Relaxed structures: Pd

Biaxial strain was applied to pure Pd in the (001) plane. Positive strain is tensile. The atoms and the rest of the lattice relaxed, so that the only stress is the imposed one.

Pd (Fm-3m), +0.75% biaxial strain in the (001) plane, relaxed in WC (Quantum ESPRESSO):
{"group": "I4/mmm", "cell": {"a": 2.772, "c": 3.847}, "sites": [["Pd", "2a", 0, 0, 0]]}

Pd (Fm-3m), +1.5% biaxial strain in the (001) plane, relaxed in WC (Quantum ESPRESSO):
{"group": "I4/mmm", "cell": {"a": 2.792, "c": 3.803}, "sites": [["Pd", "2a", 0, 0, 0]]}

Pd (Fm-3m), +2.25% biaxial strain in the (001) plane, relaxed in WC (Quantum ESPRESSO):
{"group": "I4/mmm", "cell": {"a": 2.813, "c": 3.756}, "sites": [["Pd", "2a", 0, 0, 0]]}

Pd (Fm-3m), +2.25% biaxial strain in the (001) plane, other dimensions held, relaxed in WC (Quantum ESPRESSO):
{"group": "I4/mmm", "cell": {"a": 2.813, "c": 3.891}, "sites": [["Pd", "2a", 0, 0, 0]]}
